Relaxed structures: YTaO4

In YTaO4, a fraction x of the Y atoms was replaced by La. Every composition used one cell of 12 atoms with 2 of these sites, and the atoms and the lattice relaxed.

LaYTa2O8 (P2), relaxed in PBE (VASP):
{"group": "P2", "cell": {"a": 5.242, "b": 5.671, "c": 5.427, "beta": 96.59}, "sites": [["La", "1b", 0, 0.7686, 0.5], ["O", "2e", 0.2527, 0.9076, 0.8682], ["O", "2e", 0.2529, 0.1024, 0.3489], ["O", "2e", 0.2709, 0.4277, 0.7531], ["O", "2e", 0.2817, 0.5637, 0.2491], ["Ta", "1c", 0.5, 0.6849, 0], ["Ta", "1d", 0.5, 0.3143, 0.5], ["Y", "1a", 0, 0.2293, 0]]}

LaTaO4 (P2/c), relaxed in PBE (VASP):
{"group": "P2/c", "cell": {"a": 5.343, "b": 5.771, "c": 5.511, "beta": 96.77}, "sites": [["La", "2e", 0, 0.2332, 0.25], ["O", "4g", 0.2577, 0.1031, 0.6151], ["O", "4g", 0.2797, 0.4359, 0.9966], ["Ta", "2f", 0.5, 0.3194, 0.75]]}
